Relaxed structures: InGaAlSb3

One point defect at a time was put into strained InGaAlSb3: Al vacancy; Sb-on-In antisite; Al interstitial. The perfect cell has 30 atoms. Its lattice was held, and the atoms relaxed.

InGaAlSb3 (Imm2), under +2% of biaxial strain in the (100) plane ({100} on the underlying tetragonal axes), relaxed in PBEsol (VASP):
{"group": "Imm2", "cell": {"a": 4.378, "b": 4.525, "c": 19.156}, "sites": [["Al", "2a", 0, 0, 0.3359], ["Ga", "2a", 0, 0, 0.9962], ["In", "2a", 0, 0, 0.6653], ["Sb", "2b", 0, 0.5, 0.2578], ["Sb", "2b", 0, 0.5, 0.5768], ["Sb", "2b", 0, 0.5, 0.918]]}

A neutral Al vacancy in InGaAlSb3 (Imm2), under +2% of biaxial strain in the (100) plane ({100} on the underlying tetragonal axes), 30-atom cell, relaxed in PBEsol (VASP):
29
Lattice="4.5253 0 -8.7555 -9.0507 0 -4.3777 2.2627 9.5779 6.5666" pbc="T T T"
Sb -4.496 1.463 -10.969
Sb -2.263 4.953 -8.755
Sb -4.548 1.487 -6.576
In 2.263 3.136 -6.567
Ga -2.326 9.423 -6.552
Sb -0.03 1.463 -6.542
In -2.278 3.235 -6.464
Sb -2.509 5.201 -4.382
Al -0.051 6.373 -4.384
Sb 2.256 4.915 -4.346
Al 4.511 6.46 -4.281
Sb -4.5 7.835 -2.475
In -6.773 3.235 -2.291
In -2.231 3.219 -2.339
Sb 0 1.421 -2.189
Sb -4.503 1.487 -2.18
Sb 0 8.008 -2.189
Ga -2.305 9.462 -2.207
Ga 2.305 9.462 -2.171
In 2.231 3.219 -2.039
Sb 4.5 7.835 -1.903
Al -4.511 6.46 -0.096
Sb -2.256 4.915 -0.032
Sb 2.509 5.201 0.004
Al 0.051 6.373 0.006
Sb -4.519 7.996 2.164
Sb -0.007 7.996 2.214
Ga 2.326 9.423 2.175
Ga -2.263 9.523 2.189

A neutral Sb-on-In antisite in InGaAlSb3 (Imm2), under +2% of biaxial strain in the (100) plane ({100} on the underlying tetragonal axes), 30-atom cell, relaxed in PBEsol (VASP):
30
Lattice="4.5253 0 -8.7555 -9.0507 0 -4.3777 2.2627 9.5779 6.5666" pbc="T T T"
Sb -4.52 1.47 -10.943
Sb -2.257 5.057 -8.84
Sb -4.608 1.386 -6.578
Sb 0.082 1.386 -6.555
Sb -2.263 3.197 -6.567
In 2.275 3.168 -6.566
Ga -2.263 9.515 -6.567
Sb 2.263 4.935 -4.378
Al -4.574 6.453 -4.384
Al 0.028 6.461 -4.372
Al 4.497 6.461 -4.383
Sb -2.268 5.057 -4.293
Sb -4.525 1.465 -2.189
Sb -0.005 1.47 -2.19
In -6.783 3.154 -2.17
In -2.268 3.154 -2.208
In 2.25 3.168 -2.189
Sb -4.525 7.988 -2.189
Sb 0.009 8.006 -2.18
Sb 4.533 8.012 -2.194
Ga -2.27 9.472 -2.224
Ga 2.274 9.488 -2.204
Sb -2.253 4.918 -0.011
Sb 2.253 4.918 0.011
Al 0 6.422 0
Al -4.477 6.453 0.007
Sb -4.533 8.012 2.194
Sb -0.009 8.006 2.18
Ga -2.274 9.488 2.204
Ga 2.27 9.472 2.224

A neutral Al interstitial in InGaAlSb3 (Imm2), under +2% of biaxial strain in the (100) plane ({100} on the underlying tetragonal axes), 30-atom cell, relaxed in PBEsol (VASP):
31
Lattice="4.5253 0 -8.7555 -9.0507 0 -4.3777 2.2627 9.5779 6.5666" pbc="T T T"
Sb -4.647 1.446 -11.016
Ga -0.012 0.009 -8.843
Sb -2.287 5.002 -8.817
Sb -4.512 1.516 -6.635
Sb -0.014 1.516 -6.64
In -2.263 3.203 -6.638
In 2.213 3.225 -6.631
Sb -2.239 5.001 -4.457
Al -4.519 6.531 -4.506
Al 4.502 6.497 -4.467
Ga -4.512 0.009 -4.433
Sb 2.262 4.992 -4.448
Al 0.023 6.496 -4.429
Sb 0.122 1.447 -2.26
Sb -4.526 1.592 -2.26
In -6.963 3.148 -2.261
In -2.088 3.147 -2.258
In 2.311 3.226 -2.264
Al -4.525 4.824 -2.259
Sb -4.525 8.063 -2.259
Sb 0.01 8.076 -2.262
Sb 4.507 8.092 -2.313
Ga -2.257 9.539 -2.235
Sb -2.247 5.007 -0.066
Sb 2.247 5.008 -0.074
Al -0.001 6.529 -0.07
Al -4.532 6.53 -0.013
Sb -0.009 8.076 2.121
Ga -6.787 9.515 2.117
Ga 2.258 9.538 2.093
Sb -4.506 8.092 2.172
